Magnetic moments of Dy5Fe2B7 (Cmmm)

The starting structure is that of Er5Re2C7 (Cmmm), with Er replaced by Dy, Re replaced by Fe, and C replaced by B.

Method
VASP relaxed the atoms and the lattice in PBE, with PBE PAW potentials (B, Fe_pv, Dy_3), a 520 eV cutoff, Gaussian smearing of 0.1 eV and 4×4×7 k-points along the computed cell's own vectors. The spins are collinear and spin–orbit coupling is left out, so no moment has an orbital part. An atom's moment is the part within a sphere round it, so the atoms' moments needn't add up to the cell's.

Computing times, on virtual CPUs of a shared server
Method | k-points | Work | Runs | Total CPU time
PBE (VASP) | 4×4×7 | 1 cell of 14 atoms, relaxed | 7 | 5.3 h
A total includes any relaxation, mostly from another method's geometry, and further runs for band edges, spin states, other properties or references, whose cells and meshes can differ.

The atoms moved far, or the cell changed much in shape, as it relaxed. So its bonds may not be those of the starting structure. The 4f electrons of Dy are frozen in the core, as in Dy³⁺, so no computed moment includes theirs. By Hund's rules the free ion has 10 μB, from spin and orbit together, and a crystal's field can lower that. The PBE formation energy is against the pure elements, each relaxed by the same method, and has no fitted corrections. In a test on known compounds, such values lay typically 0.05 eV per atom from measured enthalpies, and over 0.18 in one case of ten. It doesn't show whether the crystal is stable against other compounds.

Structure
The crystal is orthorhombic (Cmmm). Its 14-atom cell in POSCAR format:
Dy5Fe2B7
1.0
3.9674 -7.1806 0
3.9674 7.1806 0
0 0 3.799
B Fe Dy
7 2 5
Direct
0.7179 0.2821 0.5
0.2821 0.7179 0.5
0 0 0
0.1973 0.1973 0
0.8027 0.8027 0
0 0.5 0
0.5 0 0
0.7281 0.2719 0
0.2719 0.7281 0
0.5 0.5 0
0.084 0.3352 0.5
0.916 0.6648 0.5
0.6648 0.916 0.5
0.3352 0.084 0.5

Spin moments in μB, without the 4f electrons of Dy, in the same order of atoms:
PBE: 0.00 0.00 0.00 0.00 0.00 0.00 0.00 0.00 0.00 0.00 0.00 0.00 0.00 0.00

Results
Property | Method and value
Net spin moment of the 14-atom cell, without the 4f electrons of Dy | PBE gives 0.00 μB
Formation energy | PBE gives −0.102 eV/atom
Volume | PBE gives 15.46 Å³ per atom

In PBE the state given has no atom with a moment of 0.1 μB or more, and no gap or one of under 0.1 eV. Its spins started with sizes of 3 μB on Fe. The crystal was first relaxed from a start with parallel spins, and two other patterns of signs were then tried at that geometry. Both ended with much the same moments as the first. An order that wasn't tried may lie lower. The relaxation kept the symmetry of the atoms and their starting spins. Any distortions of under 0.02 Å were then averaged out.